Relaxed structures: InTaO4

Films of InTaO4 with (001) faces were cut to different thicknesses. Each has the bulk's composition, and bare surfaces. The in-plane lattice was held at the bulk's, and all atoms relaxed.

The (001) surface of InTaO4 (P2/c), 5.2 Å film, relaxed in r2SCAN:
12
Lattice="4.8425 0 0 0 5.799 0 0 0 17.5538" pbc="T T F"
O 1.203 2.515 6.639
O 1.27 5.316 6.69
In 0.125 0.992 7.546
Ta 2.045 3.92 7.547
O 3.696 4.945 8.012
O 3.317 2.118 8.309
O 1.279 3.681 9.245
O 0.9 0.854 9.541
Ta 2.551 1.879 10.007
In 4.471 4.807 10.008
O 3.326 0.484 10.864
O 3.393 3.284 10.914

The (001) surface of InTaO4 (P2/c), 5.2 Å film, relaxed in PBE:
12
Lattice="4.8843 0 0 0 5.8764 0 0 0 17.5538" pbc="T T F"
O 1.259 2.536 6.607
O 1.233 5.359 6.659
In 0.159 1.019 7.542
Ta 2.047 3.98 7.535
O 3.694 5.012 8.004
O 3.369 2.143 8.321
O 1.267 3.734 9.232
O 0.942 0.864 9.549
Ta 2.589 1.897 10.018
In 4.477 4.857 10.012
O 3.403 0.517 10.895
O 3.377 3.34 10.947

The (001) surface of InTaO4 (P2/c), 5.2 Å film, relaxed in r2SCAN+rVV10:
12
Lattice="4.8291 0 0 0 5.7837 0 0 0 17.5538" pbc="T T F"
O 1.19 2.513 6.639
O 1.28 5.31 6.691
In 0.119 0.987 7.545
Ta 2.043 3.908 7.549
O 3.696 4.929 8.012
O 3.303 2.113 8.304
O 1.281 3.67 9.25
O 0.887 0.854 9.542
Ta 2.54 1.876 10.005
In 4.464 4.797 10.009
O 3.303 0.474 10.863
O 3.394 3.271 10.914

The (001) surface of InTaO4 (P2/c), 7.8 Å film, relaxed in r2SCAN:
18
Lattice="4.8425 0 0 0 5.799 0 0 0 20.1623" pbc="T T F"
O 1.18 2.443 6.654
O 1.264 5.236 6.731
In 4.83 0.936 7.477
Ta 2.092 3.831 7.541
O 3.682 4.972 8.105
O 3.311 2.213 8.414
O 1.253 3.559 9.208
O 1.025 0.694 9.342
Ta 2.267 1.876 10.081
In 4.688 4.838 10.081
O 3.509 0.694 10.82
O 3.281 3.559 10.954
O 1.224 2.213 11.749
O 0.853 4.972 12.057
Ta 2.442 3.831 12.621
In 4.547 0.936 12.685
O 3.27 5.236 13.431
O 3.354 2.443 13.509

The (001) surface of InTaO4 (P2/c), 7.8 Å film, relaxed in PBE:
18
Lattice="4.8843 0 0 0 5.8764 0 0 0 20.1623" pbc="T T F"
O 1.187 2.476 6.621
O 1.275 5.286 6.704
In 4.881 0.942 7.448
Ta 2.11 3.872 7.519
O 3.709 5.037 8.082
O 3.331 2.248 8.4
O 1.267 3.615 9.198
O 1.037 0.718 9.34
Ta 2.287 1.911 10.081
In 4.729 4.913 10.081
O 3.536 0.718 10.822
O 3.307 3.615 10.964
O 1.243 2.248 11.762
O 0.865 5.037 12.08
Ta 2.464 3.872 12.643
In 4.577 0.942 12.714
O 3.386 2.476 13.541
O 3.298 5.286 13.459

The (001) surface of InTaO4 (P2/c), 7.8 Å film, relaxed in r2SCAN+rVV10:
18
Lattice="4.8291 0 0 0 5.7837 0 0 0 20.1623" pbc="T T F"
O 1.183 2.434 6.653
O 1.26 5.226 6.732
In 4.814 0.937 7.479
Ta 2.088 3.824 7.544
O 3.672 4.96 8.109
O 3.308 2.21 8.418
O 1.247 3.545 9.209
O 1.023 0.687 9.34
Ta 2.261 1.87 10.081
In 4.675 4.822 10.081
O 3.499 0.687 10.822
O 3.275 3.545 10.953
O 1.214 2.21 11.744
O 0.85 4.96 12.053
Ta 2.434 3.824 12.619
In 4.536 0.937 12.683
O 3.262 5.226 13.431
O 3.339 2.434 13.509

The (001) surface of InTaO4 (P2/c), 10.4 Å film, relaxed in r2SCAN:
24
Lattice="4.8425 0 0 0 5.799 0 0 0 22.7708" pbc="T T F"
O 1.217 2.474 6.65
O 1.234 5.267 6.728
In 0.031 0.992 7.514
Ta 2.072 3.882 7.554
O 3.658 5.034 8.098
O 3.34 2.265 8.436
O 1.246 3.607 9.215
O 1.036 0.741 9.381
In 4.574 4.827 10.044
Ta 2.345 1.907 10.094
O 3.525 0.707 10.903
O 3.267 3.505 11.046
O 1.206 2.294 11.725
O 0.948 5.092 11.867
In 4.741 0.972 12.727
Ta 2.128 3.892 12.677
O 3.436 5.058 13.39
O 3.227 2.192 13.556
O 1.132 3.534 14.335
O 0.814 0.766 14.673
Ta 2.401 1.917 15.217
In 4.441 4.807 15.257
O 3.239 0.532 16.043
O 3.256 3.325 16.12

The (001) surface of InTaO4 (P2/c), 10.4 Å film, relaxed in PBE:
24
Lattice="4.8843 0 0 0 5.8764 0 0 0 22.7708" pbc="T T F"
O 1.225 2.504 6.603
O 1.244 5.315 6.686
In 0.047 0.996 7.476
Ta 2.088 3.92 7.519
O 3.683 5.095 8.062
O 3.362 2.293 8.41
O 1.255 3.659 9.188
O 1.053 0.762 9.368
In 4.604 4.896 10.028
Ta 2.371 1.939 10.082
O 3.558 0.728 10.895
O 3.285 3.554 11.039
O 1.226 2.322 11.732
O 0.954 5.149 11.876
In 4.791 0.98 12.743
Ta 2.14 3.938 12.689
O 3.459 5.115 13.403
O 3.256 2.217 13.582
O 1.149 3.583 14.361
O 0.828 0.782 14.708
Ta 2.423 1.957 15.252
In 4.465 4.881 15.295
O 3.268 0.562 16.085
O 3.286 3.372 16.168

The (001) surface of InTaO4 (P2/c), 10.4 Å film, relaxed in r2SCAN+rVV10:
24
Lattice="4.8291 0 0 0 5.7837 0 0 0 22.7708" pbc="T T F"
O 1.22 2.464 6.654
O 1.229 5.255 6.732
In 0.028 0.993 7.519
Ta 2.068 3.873 7.56
O 3.648 5.023 8.105
O 3.337 2.263 8.443
O 1.241 3.592 9.221
O 1.033 0.731 9.382
In 4.562 4.811 10.048
Ta 2.336 1.9 10.097
O 3.512 0.699 10.908
O 3.264 3.491 11.051
O 1.196 2.292 11.72
O 0.948 5.085 11.862
In 4.728 0.972 12.723
Ta 2.124 3.884 12.674
O 3.427 5.053 13.389
O 3.219 2.192 13.55
O 1.123 3.521 14.328
O 0.812 0.76 14.666
Ta 2.392 1.911 15.211
In 4.432 4.791 15.252
O 3.232 0.528 16.039
O 3.241 3.319 16.117
